Relaxed structures: MgI2

In a sheet of MgI2, every Mg atom was replaced by Ca or Cd. Each began in the structure of MgI2, and the atoms and the in-plane lattice relaxed within its symmetry.

A sheet of MgI2, relaxed in rSCAN (GPAW):
3
Lattice="4.1891 0 0 -2.0946 3.6279 0 0 0 16.3521" pbc="T T F"
I 2.095 1.209 6.509
Mg 0 0 8.176
I 0 2.419 9.843

A sheet of CaI2, relaxed in r2SCAN (VASP):
3
Lattice="4.5229 0 0 -2.2615 3.917 0 0 0 16.6859" pbc="T T F"
I 2.261 1.306 6.578
Ca 0 0 8.343
I 0 2.611 10.108

A sheet of CaI2, relaxed in PBE (VASP):
3
Lattice="4.5451 0 0 -2.2726 3.9362 0 0 0 16.6859" pbc="T T F"
I 2.273 1.312 6.577
Ca 0 0 8.343
I 0 2.624 10.109

A sheet of CaI2, relaxed in rSCAN (GPAW):
3
Lattice="4.5237 0 0 -2.2618 3.9176 0 0 0 16.6859" pbc="T T F"
I 2.262 1.306 6.581
Ca 0 0 8.343
I 0 2.612 10.105
